Relaxed structures: Ba3PtO4

Biaxial strain was applied to Ba3PtO4 in the (001) plane. Positive strain is tensile. Indices refer to the conventional cell of the ordered crystal (I4/mmm). The atoms and the rest of the lattice relaxed, so that the only stress is the imposed one.

Ba3PtO4 (I4/mmm), relaxed in LDA (VASP):
{"group": "I4/mmm", "cell": {"a": 6.294, "c": 6.914}, "sites": [["Ba", "2a", 0, 0, 0], ["Ba", "4d", 0, 0.5, 0.25], ["O", "8h", 0.2264, 0.2264, 0.5], ["Pt", "2b", 0, 0, 0.5]]}

Ba3PtO4 (I4/mmm), relaxed in BEEF-vdW (VASP):
{"group": "I4/mmm", "cell": {"a": 6.473, "c": 7.217}, "sites": [["Ba", "2a", 0, 0, 0], ["Ba", "4d", 0, 0.5, 0.25], ["O", "8h", 0.2271, 0.2271, 0.5], ["Pt", "2b", 0, 0, 0.5]]}

Ba3PtO4 (I4/mmm), relaxed in r2SCAN+SOC (our DFT code):
{"group": "I4/mmm", "cell": {"a": 6.4, "c": 7.119}, "sites": [["Ba", "2a", 0, 0, 0], ["Ba", "4d", 0, 0.5, 0.25], ["O", "8h", 0.2257, 0.2257, 0.5], ["Pt", "2b", 0, 0, 0.5]]}

Ba3PtO4 (I4/mmm), -1% biaxial strain in the (001) plane, relaxed in r2SCAN (our DFT code):
{"group": "I4/mmm", "cell": {"a": 6.335, "c": 7.154}, "sites": [["Ba", "2a", 0, 0, 0], ["Ba", "4d", 0, 0.5, 0.25], ["O", "8h", 0.2264, 0.2264, 0.5], ["Pt", "2b", 0, 0, 0.5]]}

Ba3PtO4 (I4/mmm), -1% biaxial strain in the (001) plane, relaxed in PBEsol (our DFT code):
{"group": "I4/mmm", "cell": {"a": 6.275, "c": 7.068}, "sites": [["Ba", "2a", 0, 0, 0], ["Ba", "4d", 0, 0.5, 0.25], ["O", "8h", 0.2269, 0.2269, 0.5], ["Pt", "2b", 0, 0, 0.5]]}

Ba3PtO4 (I4/mmm), -1% biaxial strain in the (001) plane, relaxed in BEEF-vdW (VASP):
{"group": "I4/mmm", "cell": {"a": 6.408, "c": 7.252}, "sites": [["Ba", "2a", 0, 0, 0], ["Ba", "4d", 0, 0.5, 0.25], ["O", "8h", 0.2276, 0.2276, 0.5], ["Pt", "2b", 0, 0, 0.5]]}

Ba3PtO4 (I4/mmm), -1% biaxial strain in the (001) plane, relaxed in r2SCAN+SOC (our DFT code):
{"group": "I4/mmm", "cell": {"a": 6.336, "c": 7.159}, "sites": [["Ba", "2a", 0, 0, 0], ["Ba", "4d", 0, 0.5, 0.25], ["O", "8h", 0.2264, 0.2264, 0.5], ["Pt", "2b", 0, 0, 0.5]]}

Ba3PtO4 (I4/mmm), -1% biaxial strain in the (001) plane, relaxed in HSE06 (our DFT code):
{"group": "I4/mmm", "cell": {"a": 6.312, "c": 7.17}, "sites": [["Ba", "2a", 0, 0, 0], ["Ba", "4d", 0, 0.5, 0.25], ["O", "8h", 0.2263, 0.2263, 0.5], ["Pt", "2b", 0, 0, 0.5]]}

Ba3PtO4 (I4/mmm), -1% biaxial strain in the (001) plane, relaxed in LDA (SIESTA):
{"group": "I4/mmm", "cell": {"a": 6.253, "c": 6.97}, "sites": [["Ba", "2a", 0, 0, 0], ["Ba", "4d", 0, 0.5, 0.25], ["O", "8h", 0.2262, 0.2262, 0.5], ["Pt", "2b", 0, 0, 0.5]]}

Ba3PtO4 (I4/mmm), -0.5% biaxial strain in the (001) plane, relaxed in r2SCAN (our DFT code):
{"group": "I4/mmm", "cell": {"a": 6.367, "c": 7.134}, "sites": [["Ba", "2a", 0, 0, 0], ["Ba", "4d", 0, 0.5, 0.25], ["O", "8h", 0.2261, 0.2261, 0.5], ["Pt", "2b", 0, 0, 0.5]]}

Ba3PtO4 (I4/mmm), -0.5% biaxial strain in the (001) plane, relaxed in PBEsol (our DFT code):
{"group": "I4/mmm", "cell": {"a": 6.307, "c": 7.047}, "sites": [["Ba", "2a", 0, 0, 0], ["Ba", "4d", 0, 0.5, 0.25], ["O", "8h", 0.2266, 0.2266, 0.5], ["Pt", "2b", 0, 0, 0.5]]}

Ba3PtO4 (I4/mmm), -0.5% biaxial strain in the (001) plane, relaxed in BEEF-vdW (VASP):
{"group": "I4/mmm", "cell": {"a": 6.441, "c": 7.234}, "sites": [["Ba", "2a", 0, 0, 0], ["Ba", "4d", 0, 0.5, 0.25], ["O", "8h", 0.2274, 0.2274, 0.5], ["Pt", "2b", 0, 0, 0.5]]}

Ba3PtO4 (I4/mmm), -0.5% biaxial strain in the (001) plane, relaxed in r2SCAN+SOC (our DFT code):
{"group": "I4/mmm", "cell": {"a": 6.368, "c": 7.138}, "sites": [["Ba", "2a", 0, 0, 0], ["Ba", "4d", 0, 0.5, 0.25], ["O", "8h", 0.226, 0.226, 0.5], ["Pt", "2b", 0, 0, 0.5]]}

Ba3PtO4 (I4/mmm), -0.5% biaxial strain in the (001) plane, relaxed in HSE06 (our DFT code):
{"group": "I4/mmm", "cell": {"a": 6.343, "c": 7.151}, "sites": [["Ba", "2a", 0, 0, 0], ["Ba", "4d", 0, 0.5, 0.25], ["O", "8h", 0.2259, 0.2259, 0.5], ["Pt", "2b", 0, 0, 0.5]]}

Ba3PtO4 (I4/mmm), -0.5% biaxial strain in the (001) plane, relaxed in LDA (SIESTA):
{"group": "I4/mmm", "cell": {"a": 6.284, "c": 6.948}, "sites": [["Ba", "2a", 0, 0, 0], ["Ba", "4d", 0, 0.5, 0.25], ["O", "8h", 0.2259, 0.2259, 0.5], ["Pt", "2b", 0, 0, 0.5]]}

Ba3PtO4 (I4/mmm), +0.5% biaxial strain in the (001) plane, relaxed in r2SCAN (our DFT code):
{"group": "I4/mmm", "cell": {"a": 6.431, "c": 7.095}, "sites": [["Ba", "2a", 0, 0, 0], ["Ba", "4d", 0, 0.5, 0.25], ["O", "8h", 0.2254, 0.2254, 0.5], ["Pt", "2b", 0, 0, 0.5]]}

Ba3PtO4 (I4/mmm), +0.5% biaxial strain in the (001) plane, relaxed in PBEsol (our DFT code):
{"group": "I4/mmm", "cell": {"a": 6.37, "c": 7.008}, "sites": [["Ba", "2a", 0, 0, 0], ["Ba", "4d", 0, 0.5, 0.25], ["O", "8h", 0.2259, 0.2259, 0.5], ["Pt", "2b", 0, 0, 0.5]]}

Ba3PtO4 (I4/mmm), +0.5% biaxial strain in the (001) plane, relaxed in BEEF-vdW (VASP):
{"group": "I4/mmm", "cell": {"a": 6.505, "c": 7.2}, "sites": [["Ba", "2a", 0, 0, 0], ["Ba", "4d", 0, 0.5, 0.25], ["O", "8h", 0.2268, 0.2268, 0.5], ["Pt", "2b", 0, 0, 0.5]]}

Ba3PtO4 (I4/mmm), +0.5% biaxial strain in the (001) plane, relaxed in r2SCAN+SOC (our DFT code):
{"group": "I4/mmm", "cell": {"a": 6.432, "c": 7.1}, "sites": [["Ba", "2a", 0, 0, 0], ["Ba", "4d", 0, 0.5, 0.25], ["O", "8h", 0.2254, 0.2254, 0.5], ["Pt", "2b", 0, 0, 0.5]]}

Ba3PtO4 (I4/mmm), +0.5% biaxial strain in the (001) plane, relaxed in HSE06 (our DFT code):
{"group": "I4/mmm", "cell": {"a": 6.407, "c": 7.114}, "sites": [["Ba", "2a", 0, 0, 0], ["Ba", "4d", 0, 0.5, 0.25], ["O", "8h", 0.2252, 0.2252, 0.5], ["Pt", "2b", 0, 0, 0.5]]}

Ba3PtO4 (I4/mmm), +0.5% biaxial strain in the (001) plane, relaxed in LDA (SIESTA):
{"group": "I4/mmm", "cell": {"a": 6.347, "c": 6.907}, "sites": [["Ba", "2a", 0, 0, 0], ["Ba", "4d", 0, 0.5, 0.25], ["O", "8h", 0.2252, 0.2252, 0.5], ["Pt", "2b", 0, 0, 0.5]]}

Ba3PtO4 (I4/mmm), +1% biaxial strain in the (001) plane, relaxed in r2SCAN (our DFT code):
{"group": "I4/mmm", "cell": {"a": 6.463, "c": 7.077}, "sites": [["Ba", "2a", 0, 0, 0], ["Ba", "4d", 0, 0.5, 0.25], ["O", "8h", 0.225, 0.225, 0.5], ["Pt", "2b", 0, 0, 0.5]]}

Ba3PtO4 (I4/mmm), +1% biaxial strain in the (001) plane, relaxed in PBEsol (our DFT code):
{"group": "I4/mmm", "cell": {"a": 6.402, "c": 6.99}, "sites": [["Ba", "2a", 0, 0, 0], ["Ba", "4d", 0, 0.5, 0.25], ["O", "8h", 0.2255, 0.2255, 0.5], ["Pt", "2b", 0, 0, 0.5]]}

Ba3PtO4 (I4/mmm), +1% biaxial strain in the (001) plane, relaxed in LDA (VASP):
{"group": "I4/mmm", "cell": {"a": 6.357, "c": 6.874}, "sites": [["Ba", "2a", 0, 0, 0], ["Ba", "4d", 0, 0.5, 0.25], ["O", "8h", 0.2257, 0.2257, 0.5], ["Pt", "2b", 0, 0, 0.5]]}

Ba3PtO4 (I4/mmm), +1% biaxial strain in the (001) plane, relaxed in BEEF-vdW (VASP):
{"group": "I4/mmm", "cell": {"a": 6.538, "c": 7.185}, "sites": [["Ba", "2a", 0, 0, 0], ["Ba", "4d", 0, 0.5, 0.25], ["O", "8h", 0.2265, 0.2265, 0.5], ["Pt", "2b", 0, 0, 0.5]]}

Ba3PtO4 (I4/mmm), +1% biaxial strain in the (001) plane, relaxed in r2SCAN+SOC (our DFT code):
{"group": "I4/mmm", "cell": {"a": 6.464, "c": 7.081}, "sites": [["Ba", "2a", 0, 0, 0], ["Ba", "4d", 0, 0.5, 0.25], ["O", "8h", 0.225, 0.225, 0.5], ["Pt", "2b", 0, 0, 0.5]]}

Ba3PtO4 (I4/mmm), +1% biaxial strain in the (001) plane, relaxed in HSE06 (our DFT code):
{"group": "I4/mmm", "cell": {"a": 6.439, "c": 7.097}, "sites": [["Ba", "2a", 0, 0, 0], ["Ba", "4d", 0, 0.5, 0.25], ["O", "8h", 0.2248, 0.2248, 0.5], ["Pt", "2b", 0, 0, 0.5]]}

Ba3PtO4 (I4/mmm), +1% biaxial strain in the (001) plane, other dimensions held, relaxed in r2SCAN (our DFT code):
{"group": "I4/mmm", "cell": {"a": 6.463, "c": 7.113}, "sites": [["Ba", "2a", 0, 0, 0], ["Ba", "4d", 0, 0.5, 0.25], ["O", "8h", 0.2251, 0.2251, 0.5], ["Pt", "2b", 0, 0, 0.5]]}

Ba3PtO4 (I4/mmm), +1% biaxial strain in the (001) plane, other dimensions held, relaxed in PBEsol (our DFT code):
{"group": "I4/mmm", "cell": {"a": 6.402, "c": 7.027}, "sites": [["Ba", "2a", 0, 0, 0], ["Ba", "4d", 0, 0.5, 0.25], ["O", "8h", 0.2255, 0.2255, 0.5], ["Pt", "2b", 0, 0, 0.5]]}

Ba3PtO4 (I4/mmm), +1% biaxial strain in the (001) plane, other dimensions held, relaxed in BEEF-vdW (VASP):
{"group": "I4/mmm", "cell": {"a": 6.538, "c": 7.217}, "sites": [["Ba", "2a", 0, 0, 0], ["Ba", "4d", 0, 0.5, 0.25], ["O", "8h", 0.2265, 0.2265, 0.5], ["Pt", "2b", 0, 0, 0.5]]}

Ba3PtO4 (I4/mmm), +1% biaxial strain in the (001) plane, other dimensions held, relaxed in r2SCAN+SOC (our DFT code):
{"group": "I4/mmm", "cell": {"a": 6.464, "c": 7.119}, "sites": [["Ba", "2a", 0, 0, 0], ["Ba", "4d", 0, 0.5, 0.25], ["O", "8h", 0.225, 0.225, 0.5], ["Pt", "2b", 0, 0, 0.5]]}

Ba3PtO4 (I4/mmm), +1% biaxial strain in the (001) plane, other dimensions held, relaxed in HSE06 (our DFT code):
{"group": "I4/mmm", "cell": {"a": 6.439, "c": 7.132}, "sites": [["Ba", "2a", 0, 0, 0], ["Ba", "4d", 0, 0.5, 0.25], ["O", "8h", 0.2249, 0.2249, 0.5], ["Pt", "2b", 0, 0, 0.5]]}

Ba3PtO4 (I4/mmm), +1% biaxial strain in the (001) plane, other dimensions held, relaxed in LDA (SIESTA):
{"group": "I4/mmm", "cell": {"a": 6.379, "c": 6.927}, "sites": [["Ba", "2a", 0, 0, 0], ["Ba", "4d", 0, 0.5, 0.25], ["O", "8h", 0.2248, 0.2248, 0.5], ["Pt", "2b", 0, 0, 0.5]]}
